Relaxed structures: C6H2F4O2

Biaxial strain was applied to C6H2F4O2 in the (010) plane. Positive strain is tensile. Indices refer to the conventional cell of the ordered crystal (P21/c). The atoms and the rest of the lattice relaxed, so that the only stress is the imposed one.

C6H2F4O2 (P21/c), relaxed in HSE06+D3(BJ):
{"group": "P2_1/c", "cell": {"a": 6.745, "b": 4.679, "c": 10.531, "beta": 112.26}, "sites": [["C", "4e", 0.2851, 0.5075, 0.4063], ["C", "4e", 0.351, 0.1826, 0.0154], ["C", "4e", 0.4386, 0.6893, 0.3932], ["F", "4e", 0.2099, 0.1391, 0.5324], ["F", "4e", 0.3807, 0.6271, 0.7892], ["H", "4e", 0.0374, 0.6863, 0.2682], ["O", "4e", 0.0795, 0.5043, 0.3173]]}

C6H2F4O2 (P21/c), +1% biaxial strain in the (010) plane, relaxed in r2SCAN+D3(BJ):
{"group": "P2_1/c", "cell": {"a": 6.609, "b": 4.652, "c": 10.071, "beta": 109.04}, "sites": [["C", "4e", 0.2845, 0.5017, 0.4098], ["C", "4e", 0.3547, 0.1939, 0.0196], ["C", "4e", 0.4346, 0.6949, 0.393], ["F", "4e", 0.2166, 0.1165, 0.5414], ["F", "4e", 0.3722, 0.615, 0.7875], ["H", "4e", 0.0382, 0.6731, 0.2701], ["O", "4e", 0.0782, 0.0061, 0.8241]]}

C6H2F4O2 (P21/c), +1% biaxial strain in the (010) plane, relaxed in rVV10:
{"group": "P2_1/c", "cell": {"a": 6.612, "b": 4.633, "c": 10.086, "beta": 108.46}, "sites": [["C", "4e", 0.2838, 0.5018, 0.4106], ["C", "4e", 0.3539, 0.1947, 0.0209], ["C", "4e", 0.435, 0.6958, 0.3926], ["F", "4e", 0.2139, 0.1128, 0.5443], ["F", "4e", 0.3727, 0.6109, 0.7857], ["H", "4e", 0.0358, 0.6751, 0.2702], ["O", "4e", 0.0762, 0.0065, 0.8252]]}

C6H2F4O2 (P21/c), +1% biaxial strain in the (010) plane, relaxed in HSE06+D3(BJ):
{"group": "P2_1/c", "cell": {"a": 6.796, "b": 4.635, "c": 10.62, "beta": 112.09}, "sites": [["C", "4e", 0.2866, 0.5027, 0.4074], ["C", "4e", 0.3537, 0.1846, 0.0173], ["C", "4e", 0.4375, 0.6865, 0.3925], ["F", "4e", 0.2155, 0.1355, 0.5363], ["F", "4e", 0.3784, 0.6318, 0.7879], ["H", "4e", 0.0397, 0.6765, 0.269], ["O", "4e", 0.0827, 0.0046, 0.8196]]}

C6H2F4O2 (P21/c), +2% biaxial strain in the (010) plane, relaxed in r2SCAN+D3(BJ):
{"group": "P2_1/c", "cell": {"a": 6.675, "b": 4.592, "c": 10.171, "beta": 109.04}, "sites": [["C", "4e", 0.2861, 0.002, 0.9111], ["C", "4e", 0.3572, 0.1952, 0.0218], ["C", "4e", 0.4337, 0.6926, 0.3921], ["F", "4e", 0.2217, 0.1142, 0.546], ["F", "4e", 0.3703, 0.6185, 0.7861], ["H", "4e", 0.041, 0.6661, 0.2715], ["O", "4e", 0.0815, 0.0126, 0.8268]]}

C6H2F4O2 (P21/c), +2% biaxial strain in the (010) plane, relaxed in rVV10:
{"group": "P2_1/c", "cell": {"a": 6.678, "b": 4.575, "c": 10.186, "beta": 108.46}, "sites": [["C", "4e", 0.2855, 0.0014, 0.9117], ["C", "4e", 0.3561, 0.1959, 0.0228], ["C", "4e", 0.4345, 0.6939, 0.3919], ["F", "4e", 0.2184, 0.1107, 0.5482], ["F", "4e", 0.3713, 0.6138, 0.7847], ["H", "4e", 0.0387, 0.6694, 0.2715], ["O", "4e", 0.0795, 0.0121, 0.8276]]}

C6H2F4O2 (P21/c), +2% biaxial strain in the (010) plane, relaxed in HSE06+D3(BJ):
{"group": "P2_1/c", "cell": {"a": 6.864, "b": 4.588, "c": 10.725, "beta": 112.09}, "sites": [["C", "4e", 0.2884, 0.0001, 0.9084], ["C", "4e", 0.3558, 0.1853, 0.0188], ["C", "4e", 0.4372, 0.6845, 0.3921], ["F", "4e", 0.2197, 0.1342, 0.5393], ["F", "4e", 0.3776, 0.6351, 0.7874], ["H", "4e", 0.0428, 0.6712, 0.2702], ["O", "4e", 0.0861, 0.0096, 0.8218]]}

C6H2F4O2 (P21/c), +3% biaxial strain in the (010) plane, relaxed in r2SCAN+D3(BJ) (doubtful):
{"group": "P2_1/c", "cell": {"a": 6.74, "b": 4.54, "c": 10.271, "beta": 109.04}, "sites": [["C", "4e", 0.2878, 0.0051, 0.9122], ["C", "4e", 0.3593, 0.1961, 0.0236], ["C", "4e", 0.4333, 0.6905, 0.3915], ["F", "4e", 0.2261, 0.1127, 0.5497], ["F", "4e", 0.3692, 0.6218, 0.7852], ["H", "4e", 0.0443, 0.6601, 0.2727], ["O", "4e", 0.0848, 0.0181, 0.8292]]}

C6H2F4O2 (P21/c), +3% biaxial strain in the (010) plane, relaxed in rVV10:
{"group": "P2_1/c", "cell": {"a": 6.743, "b": 4.522, "c": 10.286, "beta": 108.46}, "sites": [["C", "4e", 0.2872, 0.0038, 0.9127], ["C", "4e", 0.3579, 0.1965, 0.0244], ["C", "4e", 0.4344, 0.6921, 0.3914], ["F", "4e", 0.2222, 0.1096, 0.5514], ["F", "4e", 0.3708, 0.6165, 0.784], ["H", "4e", 0.0421, 0.6648, 0.2728], ["O", "4e", 0.0829, 0.0164, 0.8299]]}

C6H2F4O2 (P21/c), +3% biaxial strain in the (010) plane, relaxed in HSE06+D3(BJ):
{"group": "P2_1/c", "cell": {"a": 6.931, "b": 4.544, "c": 10.83, "beta": 112.09}, "sites": [["C", "4e", 0.2901, 0.0024, 0.9094], ["C", "4e", 0.3577, 0.1856, 0.0201], ["C", "4e", 0.437, 0.6826, 0.3919], ["F", "4e", 0.2236, 0.1335, 0.542], ["F", "4e", 0.3772, 0.6384, 0.787], ["H", "4e", 0.0464, 0.6664, 0.2714], ["O", "4e", 0.0896, 0.0139, 0.8239]]}

C6H2F4O2 (P21/c), +3% biaxial strain in the (010) plane, other dimensions held, relaxed in r2SCAN+D3(BJ):
{"group": "P2_1/c", "cell": {"a": 6.74, "b": 4.716, "c": 10.271, "beta": 109.04}, "sites": [["C", "4e", 0.289, 0.0016, 0.9102], ["C", "4e", 0.3581, 0.1931, 0.0186], ["C", "4e", 0.4357, 0.6908, 0.3943], ["F", "4e", 0.2235, 0.1177, 0.5394], ["F", "4e", 0.3742, 0.6217, 0.7906], ["H", "4e", 0.0476, 0.6631, 0.2716], ["O", "4e", 0.0871, 0.012, 0.8251]]}

C6H2F4O2 (P21/c), +3% biaxial strain in the (010) plane, other dimensions held, relaxed in rVV10:
{"group": "P2_1/c", "cell": {"a": 6.743, "b": 4.696, "c": 10.286, "beta": 108.46}, "sites": [["C", "4e", 0.2884, 0.0014, 0.9106], ["C", "4e", 0.357, 0.1935, 0.0198], ["C", "4e", 0.4366, 0.6915, 0.3938], ["F", "4e", 0.2201, 0.1151, 0.5422], ["F", "4e", 0.3755, 0.6185, 0.7885], ["H", "4e", 0.045, 0.6655, 0.2714], ["O", "4e", 0.0853, 0.0124, 0.8256]]}

C6H2F4O2 (P21/c), +3% biaxial strain in the (010) plane, other dimensions held, relaxed in HSE06+D3(BJ):
{"group": "P2_1/c", "cell": {"a": 6.931, "b": 4.694, "c": 10.83, "beta": 112.09}, "sites": [["C", "4e", 0.291, 0.0001, 0.9079], ["C", "4e", 0.3569, 0.1841, 0.0162], ["C", "4e", 0.4388, 0.6833, 0.3942], ["F", "4e", 0.2219, 0.1361, 0.5341], ["F", "4e", 0.3808, 0.6372, 0.7916], ["H", "4e", 0.049, 0.6676, 0.2708], ["O", "4e", 0.0914, 0.0097, 0.8208]]}
